Relaxed structures: Hf2Sn2S7Se

Biaxial strain was applied to Hf2Sn2S7Se in the (001) plane. Positive strain is tensile. Indices refer to the conventional cell of the ordered crystal (Cm). The atoms and the rest of the lattice relaxed, so that the only stress is the imposed one.

Hf2Sn2S7Se (Cm), -2% biaxial strain in the (001) plane, relaxed in PBEsol (VASP):
{"group": "Cm", "cell": {"a": 12.454, "b": 7.106, "c": 7.288, "beta": 123.64}, "sites": [["Hf", "4b", 0.3719, 0.2462, 0.3898], ["S", "2a", 0.3621, 0, 0.1279], ["S", "2a", 0.3643, 0.5, 0.6166], ["S", "2a", 0.3814, 0, 0.6368], ["S", "4b", 0.1192, 0.2479, 0.6115], ["S", "4b", 0.1271, 0.2515, 0.1189], ["Se", "2a", 0.402, 0.5, 0.1465], ["Sn", "2a", 0.1089, 0.5, 0.3507], ["Sn", "2a", 0.145, 0.5, 0.881]]}

Hf2Sn2S7Se (Cm), -1% biaxial strain in the (001) plane, relaxed in PBEsol (VASP):
{"group": "Cm", "cell": {"a": 12.581, "b": 7.178, "c": 7.287, "beta": 124.0}, "sites": [["Hf", "4b", 0.3722, 0.2462, 0.3897], ["S", "2a", 0.3628, 0, 0.129], ["S", "2a", 0.3644, 0.5, 0.6147], ["S", "2a", 0.3823, 0, 0.6361], ["S", "4b", 0.1184, 0.2502, 0.6112], ["S", "4b", 0.128, 0.2532, 0.1202], ["Se", "2a", 0.3998, 0.5, 0.1453], ["Sn", "2a", 0.1091, 0.5, 0.3513], ["Sn", "2a", 0.1442, 0.5, 0.8813]]}

Hf2Sn2S7Se (Cm), +1% biaxial strain in the (001) plane, relaxed in PBEsol (VASP):
{"group": "Cm", "cell": {"a": 12.807, "b": 7.323, "c": 7.289, "beta": 124.55}, "sites": [["Hf", "4b", 0.3728, 0.2462, 0.3561], ["S", "2a", 0.3643, 0, 0.5972], ["S", "2a", 0.3648, 0.5, 0.1185], ["S", "2a", 0.3842, 0, 0.1336], ["S", "4b", 0.1169, 0.2547, 0.6231], ["S", "4b", 0.1297, 0.2568, 0.1367], ["Se", "2a", 0.3957, 0.5, 0.6484], ["Sn", "2a", 0.1096, 0.5, 0.8668], ["Sn", "2a", 0.1427, 0.5, 0.4036]]}

Hf2Sn2S7Se (Cm), +2% biaxial strain in the (001) plane, relaxed in PBEsol (VASP):
{"group": "Cm", "cell": {"a": 12.774, "b": 7.396, "c": 7.29, "beta": 123.9}, "sites": [["Hf", "4b", 0.3731, 0.2462, 0.3567], ["S", "2a", 0.3649, 0, 0.5974], ["S", "2a", 0.3651, 0.5, 0.121], ["S", "2a", 0.3852, 0, 0.1362], ["S", "4b", 0.1161, 0.2568, 0.6219], ["S", "4b", 0.1306, 0.2586, 0.1372], ["Se", "2a", 0.3938, 0.5, 0.6454], ["Sn", "2a", 0.1096, 0.5, 0.8665], ["Sn", "2a", 0.1419, 0.5, 0.4019]]}

Hf2Sn2S7Se (Cm), +2% biaxial strain in the (001) plane, other dimensions held, relaxed in PBEsol (VASP):
{"group": "Cm", "cell": {"a": 12.872, "b": 7.396, "c": 7.335, "beta": 124.31}, "sites": [["Hf", "4b", 0.3728, 0.2459, 0.3569], ["S", "2a", 0.3647, 0.5, 0.122], ["S", "2a", 0.3661, 0, 0.5974], ["S", "2a", 0.3848, 0, 0.1374], ["S", "4b", 0.1156, 0.2573, 0.6212], ["S", "4b", 0.1309, 0.2593, 0.1371], ["Se", "2a", 0.3933, 0.5, 0.6443], ["Sn", "2a", 0.1106, 0.5, 0.8669], ["Sn", "2a", 0.1418, 0.5, 0.4016]]}
